Computed properties of WPt2S2Se4 (P3m1)

This crystal was built from TiPt2S2Se4 (P3m1; itself made from PtSe2 by substitution) by replacing Ti by W.

The geometry is from r2SCAN+rVV10 (our DFT code, 500 eV cutoff) under symmetry constraints. Values from rVV10 (our DFT code) and LDA (VASP) follow a separate relaxation.

Computing times, on virtual CPUs of a shared AMD EPYC server
Method | k-points | One run
r2SCAN+rVV10 (our DFT code) | 10×10×2 | 80 s on 1 CPU
r2SCAN+rVV10 (VASP) | 10×10×2 | not given
rVV10 (our DFT code) | 10×10×2 | 50 s on 1 CPU
LDA (VASP) | 10×10×2 | not given
mBEEF (VASP) | 10×10×2 | not given
revTPSS (VASP) | 10×10×2 | not given
HSE06 (VASP) | 10×10×2 | not given
One run is the wall time to compute the 9-atom cell from scratch, at fixed geometry with those k-points, plus any analysis of its bands, orbitals and charges, which differs between methods. HSE06 (VASP) takes its exact exchange from every second k-point along each axis.

A machine-learned potential finds that this structure, once disturbed, distorts and gains at least 58 meV per atom. The formation energy's elemental references include the S8 molecule.

The crystal is trigonal (P3m1). Its primitive cell in POSCAR format:
WPt2S2Se4
1.0
-1.7796 3.0823 0
-1.7796 -3.0823 0
0 0 17.0587
S W Se Pt
2 1 4 2
Direct
0.3333 0.6667 0.4155
0.6667 0.3333 0.9131
0 0 0.9919
0.6667 0.3333 0.2618
0.3333 0.6667 0.0842
0.6667 0.3333 0.582
0.3333 0.6667 0.7453
0 0 0.3427
0 0 0.6636

W has 3 S at 2.46 and 3 Se at 2.59 Å.

Property | r2SCAN+rVV10 | rVV10 | LDA
Formation energy (eV/atom) | −0.409 | −0.325 | −0.387
Volume per atom (Å³) | 20.79 | 21.32 | 18.95
Bulk modulus (GPa) | n/a | 47 | n/a
Shear modulus (GPa) | n/a | 26 | n/a
Highest TO phonon at Γ (cm⁻¹) | 330 | 304 | n/a

It has no band gap in r2SCAN+rVV10. It has none in HSE06 either. The tight-binding model GFN1-xTB has no result, as its cell changes shape by over a third as it relaxes.

At 0 K, r2SCAN+rVV10 finds no imaginary vibration at the zone centre.